Magnetic moments of MnPd3SiGe (Pnma)

The starting structure is that of MnPd3Ge2 (Pnma), with the Ge on one of its sites replaced by Si.

VASP relaxed the atoms and the lattice in PBE, with PBE PAW potentials (Si, Mn_pv, Ge_d, Pd), a 520 eV cutoff, Gaussian smearing of 0.1 eV and 4×8×2 k-points along the computed cell's own vectors. The spins are collinear and spin–orbit coupling is left out, so no moment has an orbital part. An atom's moment is the part within a sphere round it, so the atoms' moments needn't add up to the cell's. In a test, such moments on V to Ni lay typically 0.2 to 0.4 μB from measured ordered moments. In a test, a search of spin orders like the one below ended with antiparallel spins for three in four known antiferromagnets, and with parallel ones for seven in eight ferromagnets.

Computing times, on virtual CPUs of a shared server
Method | k-points | Work | Runs | Total CPU time
PBE (VASP) | 4×8×2 | 1 cell of 24 atoms, relaxed | 7 | 8.4 h
A total includes any relaxation, mostly from another method's geometry, and further runs for band edges, spin states, other properties or references, whose cells and meshes can differ.

The PBE formation energy is against the pure elements, each relaxed by the same method, and has no fitted corrections. In a test on known compounds, such values lay typically 0.05 eV per atom from measured enthalpies, and over 0.18 in one case of ten. It doesn't show whether the crystal is stable against other compounds.

The crystal is orthorhombic, Pnma (No. 62), with a = 6.807 Å, b = 3.162 Å, c = 16.364 Å. These and the sites are of the conventional cell, and the computed one has 24 atoms.

Element | Site | Position | Spin moment in PBE (μB)
Si | 4c | 0.2481, 3/4, 0.4492 | −0.01
Mn | 4c | 0.0222, 3/4, 0.2894 | 3.49
Ge | 4c | 0.2141, 1/4, 0.1870 | −0.10
Pd | 4c | 0.4733, 1/4, 0.0724 | 0.02
Pd | 4c | 0.3420, 1/4, 0.3375 | 0.02
Pd | 4c | 0.1111, 3/4, 0.0581 | −0.03

Net spin moment of the 24-atom cell: PBE gives 13.95 μB
Formation energy: PBE gives −0.486 eV/atom
Volume: PBE gives 14.67 Å³ per atom

In PBE the state given has parallel spins, and no gap or one of under 0.1 eV. Its spins started with sizes of 4 μB on Mn. The crystal was first relaxed from a start with parallel spins, and two other patterns of signs were then tried at that geometry. The first state is the one given. The nearest other had antiparallel spins that cancel, and lay 3 meV per atom of Mn above it. So small a difference leaves the true order open. The relaxation kept the symmetry of the atoms and their starting spins. Any distortions of under 0.02 Å were then averaged out.